Relaxed structures: SnO2

In SnO2, every Sn atom was replaced by Si, Ti or W. Each began in the structure of SnO2, and the atoms and the lattice relaxed within its symmetry.

TiO2 (P42/mnm), held on the lattice of SnO2, relaxed in LDA (VASP):
{"group": "P4_2/mnm", "cell": {"a": 4.73, "c": 3.199}, "sites": [["O", "4f", 0.1906, 0.8094, 0.5], ["Ti", "2a", 0, 0, 0]]}
